GeZnSi2O6 (P3m1)

GeZnSi2O6 was derived from CdZnSi2O6 (P3m1; itself made from InGaO3 by substitution) by replacing Cd by Ge.

Method
VASP relaxed the cell in r2SCAN, with PBE PAW potentials (O, Si, Zn, Ge_d), a 520 eV cutoff, Gaussian smearing of 0.1 eV. That geometry also served for the hybrid HSE06 (VASP). A copy was also relaxed with PBEsol (VASP).

Computing times, on virtual CPUs of a shared Intel Xeon server
Method | k-points | One run
r2SCAN (VASP) | 11×11×3 | 3.2 min on 2 CPUs
PBEsol (VASP) | 11×11×3 | 94 s on 1 CPU
HSE06 (VASP) | 12×12×4 | 53 min on 16 CPUs
RPA@r2SCAN (VASP) | n/a | 80 min on 16 CPUs
One run is the wall time to compute the 10-atom cell from scratch, at fixed geometry with those k-points, plus any analysis of its bands, orbitals and charges, which differs between methods. HSE06 (VASP) takes its exact exchange from every second k-point along each axis. The RPA's time for a cell covers about twenty starts of its program, on the primitive cell and several k-meshes, which count as one run.

A machine-learned potential finds that this structure, once disturbed, distorts and gains at least 416 meV per atom. Optical values are for the mean permittivity over polarisations, from direct transitions, broadened by 0.1 eV or more, and lack excitons, local fields and phonons. They have a k-mesh of their own (16×16×4), which can leave them a few per cent off. In tests on transparent crystals, the index at 589 nm was typically 11% too high in PBEsol and 6% too high in r2SCAN. In tests on known crystals, the index and extinction at 193 nm were typically 0.1 off, and at times 0.6. A method whose gap is too narrow can find absorption in a crystal that is really transparent at that wavelength.

Structure
The crystal is trigonal (P3m1). Its primitive cell in extended XYZ format, in Å:
10
Lattice="3.1338 0 0 -1.5669 2.714 0 0 0 12.0043" pbc="T T T"
O 1.567 0.905 4.341
O 0 0 11.521
O 0 0 7.174
O 1.567 0.905 0.961
O 0 1.809 2.598
O 0 1.809 9.935
Si 1.567 0.905 2.751
Si 0 1.809 11.732
Zn 0 0 9.048
Ge 0 1.809 5.965

Properties
Property | Method and value
Band gap (eV) | r2SCAN gives 0.27, HSE06 gives 0.86, PBEsol gives 0.00
Formation energy (eV/atom) | r2SCAN gives −1.666, PBEsol gives −1.649
Volume per atom (Å³) | r2SCAN gives 10.21, PBEsol gives 10.23
Reflectance at 589 nm (%) | r2SCAN gives 21.2, PBEsol gives 15.4
Refractive index at 589 nm | r2SCAN gives 2.67, PBEsol gives 2.28
Extinction coefficient at 193 nm | r2SCAN gives 0.78, PBEsol gives 0.91

Stability
At 0 K, the machine-learned potential MACE-MPA-0 finds it unstable against strain. The RPA's numerical error is about 5 meV per atom in a crystal with a clear gap and 15 in one without, or at times three times that, so it doesn't resolve smaller differences. In RPA@r2SCAN (VASP), at the r2SCAN geometry, this crystal's formation energy from the elements is −1.670 eV/atom.